Relaxed structures: C10H5ClO3

Hydrostatic pressure was applied to C10H5ClO3. The atoms and the lattice relaxed at each pressure.

C10H5ClO3 (P-1), relaxed in r2SCAN+D3(BJ)-ATM:
{"group": "P-1", "cell": {"a": 3.819, "b": 5.901, "c": 18.3, "alpha": 85.62, "beta": 87.94, "gamma": 86.08}, "sites": [["C", "2i", 0.0183, 0.2383, 0.7016], ["C", "2i", 0.0393, 0.3068, 0.8345], ["C", "2i", 0.0861, 0.1975, 0.565], ["C", "2i", 0.1125, 0.374, 0.761], ["C", "2i", 0.1272, 0.4372, 0.8896], ["C", "2i", 0.1399, 0.3241, 0.6291], ["C", "2i", 0.2775, 0.5766, 0.7449], ["C", "2i", 0.287, 0.6405, 0.8706], ["C", "2i", 0.3025, 0.523, 0.6201], ["C", "2i", 0.3646, 0.7144, 0.7988], ["Cl", "2i", 0.3981, 0.8039, 0.9402], ["H", "2i", 0.0702, 0.9521, 0.4243], ["H", "2i", 0.0732, 0.3846, 0.9465], ["H", "2i", 0.0892, 0.85, 0.1528], ["H", "2i", 0.3952, 0.5956, 0.5674], ["H", "2i", 0.4967, 0.8684, 0.7837], ["O", "2i", 0.1514, 0.9316, 0.2874], ["O", "2i", 0.2042, 0.2486, 0.5036], ["O", "2i", 0.3674, 0.65, 0.6742]]}

C10H5ClO3 (P-1), at 2 GPa, relaxed in r2SCAN+D3(BJ):
{"group": "P-1", "cell": {"a": 3.614, "b": 5.643, "c": 18.033, "alpha": 85.34, "beta": 88.71, "gamma": 84.25}, "sites": [["C", "2i", 0.0038, 0.7595, 0.299], ["C", "2i", 0.0216, 0.3023, 0.8362], ["C", "2i", 0.082, 0.1959, 0.5639], ["C", "2i", 0.093, 0.3771, 0.762], ["C", "2i", 0.1125, 0.4343, 0.8928], ["C", "2i", 0.1257, 0.3298, 0.6285], ["C", "2i", 0.2581, 0.5891, 0.7468], ["C", "2i", 0.2698, 0.6477, 0.8746], ["C", "2i", 0.2904, 0.5368, 0.6201], ["C", "2i", 0.3446, 0.7296, 0.8023], ["Cl", "2i", 0.3855, 0.8131, 0.9459], ["H", "2i", 0.0608, 0.3756, 0.9502], ["H", "2i", 0.0833, 0.9572, 0.4264], ["H", "2i", 0.1091, 0.861, 0.1518], ["H", "2i", 0.3884, 0.6126, 0.5672], ["H", "2i", 0.4792, 0.89, 0.7878], ["O", "2i", 0.1842, 0.9334, 0.2892], ["O", "2i", 0.2194, 0.2443, 0.5028], ["O", "2i", 0.3501, 0.6682, 0.6755]]}

C10H5ClO3 (P-1), at 2 GPa, relaxed in rVV10:
{"group": "P-1", "cell": {"a": 3.635, "b": 5.66, "c": 18.052, "alpha": 85.02, "beta": 88.58, "gamma": 84.31}, "sites": [["C", "2i", 0.0042, 0.7597, 0.2986], ["C", "2i", 0.0221, 0.3007, 0.8373], ["C", "2i", 0.0823, 0.1939, 0.5639], ["C", "2i", 0.0925, 0.3765, 0.7626], ["C", "2i", 0.114, 0.4327, 0.894], ["C", "2i", 0.1266, 0.3291, 0.6282], ["C", "2i", 0.2584, 0.5893, 0.747], ["C", "2i", 0.2717, 0.6468, 0.8755], ["C", "2i", 0.2911, 0.5372, 0.6193], ["C", "2i", 0.346, 0.7295, 0.8027], ["Cl", "2i", 0.3884, 0.8131, 0.9471], ["H", "2i", 0.063, 0.3725, 0.9517], ["H", "2i", 0.0841, 0.9593, 0.426], ["H", "2i", 0.1086, 0.8634, 0.1502], ["H", "2i", 0.3903, 0.6134, 0.5659], ["H", "2i", 0.4822, 0.8902, 0.7878], ["O", "2i", 0.1872, 0.9346, 0.2885], ["O", "2i", 0.2205, 0.2414, 0.5019], ["O", "2i", 0.3507, 0.6701, 0.6749]]}

C10H5ClO3 (P-1), at 2 GPa, relaxed in r2SCAN+D3(BJ)-ATM:
{"group": "P-1", "cell": {"a": 3.627, "b": 5.655, "c": 18.052, "alpha": 85.34, "beta": 88.7, "gamma": 84.38}, "sites": [["C", "2i", 0.0034, 0.7593, 0.299], ["C", "2i", 0.0219, 0.3025, 0.8361], ["C", "2i", 0.0808, 0.1967, 0.564], ["C", "2i", 0.0934, 0.3771, 0.762], ["C", "2i", 0.1128, 0.4343, 0.8926], ["C", "2i", 0.1257, 0.3299, 0.6285], ["C", "2i", 0.2587, 0.5885, 0.7467], ["C", "2i", 0.2705, 0.6471, 0.8744], ["C", "2i", 0.2905, 0.5365, 0.6202], ["C", "2i", 0.3454, 0.7288, 0.8022], ["Cl", "2i", 0.3864, 0.8122, 0.9457], ["H", "2i", 0.0608, 0.3759, 0.9499], ["H", "2i", 0.0853, 0.9556, 0.4264], ["H", "2i", 0.1089, 0.8604, 0.1519], ["H", "2i", 0.3883, 0.6121, 0.5673], ["H", "2i", 0.48, 0.8888, 0.7877], ["O", "2i", 0.1833, 0.9331, 0.2891], ["O", "2i", 0.2181, 0.2449, 0.5029], ["O", "2i", 0.3506, 0.6675, 0.6755]]}

C10H5ClO3 (P-1), at 4 GPa, relaxed in r2SCAN+D3(BJ):
{"group": "P-1", "cell": {"a": 3.508, "b": 5.527, "c": 17.891, "alpha": 84.94, "beta": 89.28, "gamma": 83.59}, "sites": [["C", "2i", 0.0098, 0.3004, 0.837], ["C", "2i", 0.0184, 0.757, 0.2993], ["C", "2i", 0.0775, 0.1957, 0.5637], ["C", "2i", 0.0803, 0.3796, 0.7624], ["C", "2i", 0.1036, 0.4328, 0.8942], ["C", "2i", 0.1147, 0.3343, 0.628], ["C", "2i", 0.2462, 0.5962, 0.7473], ["C", "2i", 0.2606, 0.6511, 0.8762], ["C", "2i", 0.2818, 0.5452, 0.6198], ["C", "2i", 0.3333, 0.7377, 0.8036], ["Cl", "2i", 0.3815, 0.8169, 0.9481], ["H", "2i", 0.0529, 0.3711, 0.9519], ["H", "2i", 0.0921, 0.9595, 0.427], ["H", "2i", 0.1234, 0.8659, 0.1512], ["H", "2i", 0.3834, 0.6224, 0.5667], ["H", "2i", 0.4701, 0.9011, 0.7893], ["O", "2i", 0.2047, 0.9332, 0.29], ["O", "2i", 0.2267, 0.2421, 0.5029], ["O", "2i", 0.3391, 0.6785, 0.6757]]}

C10H5ClO3 (P-1), at 4 GPa, relaxed in rVV10:
{"group": "P-1", "cell": {"a": 3.531, "b": 5.547, "c": 17.929, "alpha": 84.58, "beta": 89.4, "gamma": 83.77}, "sites": [["C", "2i", 0.0063, 0.3002, 0.8376], ["C", "2i", 0.0231, 0.7554, 0.2993], ["C", "2i", 0.0754, 0.3806, 0.7626], ["C", "2i", 0.0763, 0.1949, 0.5637], ["C", "2i", 0.1016, 0.4323, 0.8949], ["C", "2i", 0.112, 0.3353, 0.6276], ["C", "2i", 0.2421, 0.5981, 0.7473], ["C", "2i", 0.2592, 0.6513, 0.8767], ["C", "2i", 0.2789, 0.5473, 0.6189], ["C", "2i", 0.3307, 0.7391, 0.8037], ["Cl", "2i", 0.3826, 0.8173, 0.949], ["H", "2i", 0.052, 0.3688, 0.9529], ["H", "2i", 0.0962, 0.9597, 0.427], ["H", "2i", 0.1271, 0.8668, 0.1502], ["H", "2i", 0.3827, 0.6247, 0.5656], ["H", "2i", 0.4691, 0.9028, 0.7892], ["O", "2i", 0.2121, 0.9326, 0.2899], ["O", "2i", 0.2303, 0.2391, 0.5025], ["O", "2i", 0.3353, 0.6824, 0.675]]}

C10H5ClO3 (P-1), at 4 GPa, relaxed in r2SCAN+D3(BJ)-ATM:
{"group": "P-1", "cell": {"a": 3.519, "b": 5.533, "c": 17.907, "alpha": 84.94, "beta": 89.27, "gamma": 83.67}, "sites": [["C", "2i", 0.0102, 0.3004, 0.8368], ["C", "2i", 0.0179, 0.757, 0.2993], ["C", "2i", 0.0767, 0.1964, 0.5637], ["C", "2i", 0.0809, 0.3793, 0.7623], ["C", "2i", 0.1039, 0.4326, 0.894], ["C", "2i", 0.1149, 0.3342, 0.6281], ["C", "2i", 0.2471, 0.5956, 0.7473], ["C", "2i", 0.2615, 0.6505, 0.876], ["C", "2i", 0.2822, 0.5449, 0.6199], ["C", "2i", 0.3344, 0.7368, 0.8035], ["Cl", "2i", 0.3825, 0.8159, 0.9479], ["H", "2i", 0.0528, 0.3711, 0.9516], ["H", "2i", 0.0938, 0.9581, 0.4271], ["H", "2i", 0.1231, 0.8656, 0.1514], ["H", "2i", 0.3836, 0.622, 0.5668], ["H", "2i", 0.4712, 0.9, 0.7892], ["O", "2i", 0.2036, 0.9331, 0.29], ["O", "2i", 0.226, 0.2426, 0.503], ["O", "2i", 0.34, 0.6778, 0.6758]]}

C10H5ClO3 (P-1), at 6 GPa, relaxed in r2SCAN+D3(BJ):
{"group": "P-1", "cell": {"a": 3.432, "b": 5.444, "c": 17.785, "alpha": 84.59, "beta": 89.71, "gamma": 83.17}, "sites": [["C", "2i", 0.001, 0.2989, 0.8375], ["C", "2i", 0.0295, 0.755, 0.2996], ["C", "2i", 0.0709, 0.3813, 0.7626], ["C", "2i", 0.074, 0.1955, 0.5636], ["C", "2i", 0.0972, 0.4314, 0.8951], ["C", "2i", 0.1055, 0.3379, 0.6276], ["C", "2i", 0.2377, 0.6013, 0.7476], ["C", "2i", 0.2546, 0.6532, 0.8771], ["C", "2i", 0.2752, 0.5516, 0.6194], ["C", "2i", 0.3256, 0.7433, 0.8043], ["Cl", "2i", 0.3803, 0.8189, 0.9494], ["H", "2i", 0.0468, 0.3677, 0.953], ["H", "2i", 0.0978, 0.9617, 0.4272], ["H", "2i", 0.1347, 0.8694, 0.1508], ["H", "2i", 0.3799, 0.6297, 0.5662], ["H", "2i", 0.4643, 0.9089, 0.7902], ["O", "2i", 0.2198, 0.933, 0.2906], ["O", "2i", 0.2321, 0.2406, 0.5031], ["O", "2i", 0.3312, 0.686, 0.6757]]}

C10H5ClO3 (P-1), at 6 GPa, relaxed in rVV10:
{"group": "P-1", "cell": {"a": 3.457, "b": 5.465, "c": 17.836, "alpha": 84.25, "beta": 89.89, "gamma": 83.35}, "sites": [["C", "2i", 0.0026, 0.7014, 0.1622], ["C", "2i", 0.0344, 0.7533, 0.2998], ["C", "2i", 0.0659, 0.3823, 0.7626], ["C", "2i", 0.0732, 0.1947, 0.5636], ["C", "2i", 0.0952, 0.4307, 0.8956], ["C", "2i", 0.1026, 0.339, 0.6272], ["C", "2i", 0.2335, 0.6031, 0.7475], ["C", "2i", 0.2531, 0.6531, 0.8775], ["C", "2i", 0.2721, 0.5537, 0.6186], ["C", "2i", 0.3229, 0.7444, 0.8044], ["Cl", "2i", 0.3816, 0.8189, 0.9502], ["H", "2i", 0.0458, 0.3652, 0.9538], ["H", "2i", 0.1013, 0.962, 0.4274], ["H", "2i", 0.1384, 0.8704, 0.1501], ["H", "2i", 0.3791, 0.6319, 0.5653], ["H", "2i", 0.4632, 0.9103, 0.7901], ["O", "2i", 0.2275, 0.9321, 0.2908], ["O", "2i", 0.2366, 0.2376, 0.5029], ["O", "2i", 0.3271, 0.6898, 0.675]]}

C10H5ClO3 (P-1), at 6 GPa, relaxed in r2SCAN+D3(BJ)-ATM:
{"group": "P-1", "cell": {"a": 3.442, "b": 5.449, "c": 17.799, "alpha": 84.59, "beta": 89.69, "gamma": 83.22}, "sites": [["C", "2i", 0.0016, 0.2989, 0.8373], ["C", "2i", 0.0288, 0.755, 0.2996], ["C", "2i", 0.0717, 0.3811, 0.7625], ["C", "2i", 0.0737, 0.196, 0.5636], ["C", "2i", 0.0976, 0.4313, 0.895], ["C", "2i", 0.106, 0.3379, 0.6277], ["C", "2i", 0.2386, 0.6008, 0.7476], ["C", "2i", 0.2553, 0.6527, 0.877], ["C", "2i", 0.2756, 0.5513, 0.6195], ["C", "2i", 0.3266, 0.7426, 0.8042], ["Cl", "2i", 0.3807, 0.8183, 0.9492], ["H", "2i", 0.0469, 0.3677, 0.9528], ["H", "2i", 0.0987, 0.9607, 0.4273], ["H", "2i", 0.134, 0.8692, 0.151], ["H", "2i", 0.38, 0.6294, 0.5663], ["H", "2i", 0.4652, 0.908, 0.7901], ["O", "2i", 0.2187, 0.9329, 0.2906], ["O", "2i", 0.2317, 0.2409, 0.5031], ["O", "2i", 0.332, 0.6854, 0.6757]]}
